Relaxed structures: AlAs

One point defect at a time was put into AlAs: Al vacancy; As-on-Al antisite; Al interstitial. The perfect cell has 32 atoms. Its lattice was held, and the atoms relaxed.

A neutral Al vacancy in AlAs (F-43m), 32-atom cell, spin-polarized, relaxed in PBE (VASP):
{"group": "I-43m", "cell": {"a": 11.465}, "sites": [["Al", "6b", 0, 0, 0.5], ["Al", "24g", 0.0006, 0.2476, 0.7524], ["As", "8c", 0.12, 0.12, 0.88], ["As", "24g", 0.1254, 0.3744, 0.6256]]}

A neutral As-on-Al antisite in AlAs (F-43m), 32-atom cell, relaxed in PBE (VASP):
{"group": "I-43m", "cell": {"a": 11.465}, "sites": [["Al", "6b", 0, 0, 0.5], ["Al", "24g", 0.0006, 0.2517, 0.2517], ["As", "2a", 0, 0, 0], ["As", "8c", 0.1321, 0.1321, 0.8679], ["As", "24g", 0.1243, 0.1243, 0.375]]}

A neutral Al interstitial in AlAs (F-43m), 32-atom cell, relaxed in PBE (VASP):
{"group": "I-43m", "cell": {"a": 11.465}, "sites": [["Al", "2a", 0, 0, 0], ["Al", "8c", 0.2423, 0.2423, 0.7577], ["Al", "12d", 0, 0.25, 0.5], ["Al", "12e", 0, 0, 0.2539], ["As", "8c", 0.1315, 0.1315, 0.1315], ["As", "24g", 0.1238, 0.3758, 0.3758]]}
